Crystal record: Sr2MgWO6 (P4/mbm)

This crystal was derived from Sr2MgWO6 (I4/m) by rearranging the Mg and W atoms into a pattern of space group P4/mbm.

The geometry is from PBEsol (VASP, 520 eV cutoff) under symmetry constraints. Values from the machine-learned potential PET-MAD-S 1.6 follow a separate relaxation.

Computing times, on virtual CPUs of a shared server
Method | k-points | One run
PBEsol (VASP) | 4×4×3 | 6.3 min on 1 CPU
r2SCAN (VASP) | 4×4×3 | 6.8 min on 2 CPUs
PET-MAD-S 1.6 | n/a | 1.3 s on 1 CPU
One run is the wall time to compute the 20-atom cell from scratch, at fixed geometry with those k-points, plus any analysis of its bands, orbitals and charges, which differs between methods.

data_Sr2MgWO6
_symmetry_space_group_name_H-M 'P4/mbm'
_symmetry_Int_Tables_number 127
_cell_length_a 5.533
_cell_length_b 5.533
_cell_length_c 8.206
_cell_angle_alpha 90
_cell_angle_beta 90
_cell_angle_gamma 90
loop_
_atom_site_label
_atom_site_fract_x
_atom_site_fract_y
_atom_site_fract_z
O1 0 0 0.272
O2 0.2201 0.2799 0.5
O3 0.251 0.249 0
Mg1 0 0 0
W1 0 0 0.5
Sr1 0 0.5 0.2015

W has 6 O at 1.87 to 1.97 Å.

Formation energy (eV/atom): PBEsol gives −2.687
Volume per atom (Å³): PBEsol gives 12.56, PET-MAD-S 1.6 gives 12.68

It has no band gap in PBEsol.

A sample of this composition has been made, with a cell that fits I4/m (Achary et al., 2006).

At 0 K, PET-MAD-S 1.6 finds it unstable, with imaginary vibration at the zone centre (down to 115i cm⁻¹). In PBEsol another ordering, of space group I4/m, lies 182 meV/atom lower.